Relaxed structures: Y2Sc4InN7

One point defect at a time was put into Y2Sc4InN7: N vacancy (site 4 of 7); Sc vacancy (site 2 of 4). The perfect cell has 28 atoms. Its lattice was held, and the atoms relaxed.

A neutral N vacancy (site 4 of 7) in Y2Sc4InN7 (Imm2), 28-atom cell, relaxed in r2SCAN:
27
Lattice="3.2731 4.6676 0 3.2731 -4.6676 0 -1.6365 -2.3338 -11.4644" pbc="T T T"
N 1.637 -4.668 -11.419
Y 1.637 -2.334 -11.446
Y 4.909 -2.333 -11.446
N 1.637 0 -11.42
In 3.273 -4.647 -9.74
N 0 -2.334 -9.656
In 3.273 -0.021 -9.74
N 3.273 -2.334 -9.629
Sc 1.588 -2.334 -8.188
Sc 1.685 2.334 -8.188
N 1.637 -4.668 -8.055
N 1.637 0 -8.055
N 0 -2.334 -6.56
Sc 0 -0.123 -6.53
Sc 3.273 0.123 -6.53
N 1.637 0 -4.96
N 4.91 0 -4.96
Sc 1.595 -2.334 -4.895
Sc 1.678 2.334 -4.895
N 3.273 -2.334 -3.452
Sc 3.273 -4.644 -3.395
Sc 3.273 -0.024 -3.395
N 3.273 2.334 -3.442
Y 1.635 -2.333 -1.71
N 1.637 0 -1.73
N 4.91 0 -1.73
Y 1.638 2.333 -1.71

A neutral N vacancy (site 4 of 7) in Y2Sc4InN7 (Imm2), 28-atom cell, relaxed in PBEsol:
27
Lattice="3.2536 4.6359 0 3.2536 -4.6359 0 -1.6268 -2.3179 -11.3886" pbc="T T T"
N 1.627 -4.636 -11.361
Y 1.628 -2.318 -11.372
Y 4.879 -2.318 -11.372
N 1.627 0 -11.362
In 3.254 -4.617 -9.678
In 3.254 -0.019 -9.678
N 0 -2.318 -9.59
N 3.254 -2.318 -9.564
Sc 1.578 -2.318 -8.13
Sc 1.676 2.318 -8.13
N 1.627 -4.636 -7.988
N 1.627 0 -7.989
N 0 -2.318 -6.517
Sc 0 -0.123 -6.483
Sc 3.254 0.123 -6.483
Sc 1.586 -2.318 -4.862
N 1.627 0 -4.925
N 4.88 0 -4.925
Sc 1.668 2.318 -4.862
Sc 3.254 -4.612 -3.369
N 3.254 -2.318 -3.433
Sc 3.254 -0.023 -3.369
N 3.254 2.318 -3.423
Y 1.626 -2.317 -1.7
N 1.627 0 -1.719
N 4.88 0 -1.719
Y 1.628 2.317 -1.7

A neutral Sc vacancy (site 2 of 4) in Y2Sc4InN7 (Imm2), 28-atom cell, spin-polarized, relaxed in r2SCAN:
27
Lattice="3.2731 4.6676 0 3.2731 -4.6676 0 -1.6365 -2.3338 -11.4644" pbc="T T T"
N 1.627 -4.67 -11.448
Y 1.637 -2.334 -11.376
N 1.646 0.002 -11.448
Y 1.637 2.334 -11.394
In 3.273 0 -9.807
N 3.276 -2.363 -9.664
N -0.003 -2.305 -9.664
In 0 0 -9.621
N 1.541 -4.667 -8.177
N 1.733 -0.001 -8.177
Sc 1.637 -2.334 -8.051
Sc 1.637 2.334 -8.054
N 0.001 -2.516 -6.557
N 3.272 -2.151 -6.557
Sc 3.273 0 -6.518
Sc 1.637 -2.334 -5.013
Sc 1.637 2.334 -5.01
N 1.732 -0.001 -4.836
N 4.814 0.001 -4.836
Sc 0 0 -3.523
N 3.277 -2.369 -3.44
Sc 3.273 0 -3.361
N 3.27 2.369 -3.44
Y 1.637 -2.334 -1.756
N 1.655 0.001 -1.711
N 4.891 -0.001 -1.711
Y 1.637 2.334 -1.739

A neutral Sc vacancy (site 2 of 4) in Y2Sc4InN7 (Imm2), 28-atom cell, spin-polarized, relaxed in PBEsol (doubtful):
27
Lattice="3.2536 4.6359 0 3.2536 -4.6359 0 -1.6268 -2.3179 -11.3886" pbc="T T T"
Y 1.627 -2.318 -11.303
Y 1.627 2.318 -11.318
In 3.254 0 -9.733
N 3.256 -2.36 -9.594
N -0.003 -2.275 -9.594
In 0 0 -9.536
N 1.511 -4.635 -8.123
N 1.742 -0.001 -8.123
Sc 1.627 -2.318 -7.997
Sc 1.627 2.318 -7.999
N 0.001 -2.495 -6.509
N 3.253 -2.141 -6.509
Sc 3.254 0 -6.477
Sc 1.627 -2.318 -4.978
Sc 1.627 2.318 -4.976
N 1.726 -0.001 -4.798
N 4.781 0.001 -4.798
Sc 0 0 -3.496
N 3.256 -2.358 -3.424
N 3.251 2.358 -3.424
Sc 3.254 0 -3.343
Y 1.627 -2.318 -1.739
N 1.641 0 -1.694
N 4.866 0 -1.694
Y 1.627 2.318 -1.727
N 3.247 -2.32 -0.016
N 3.26 2.32 -0.016
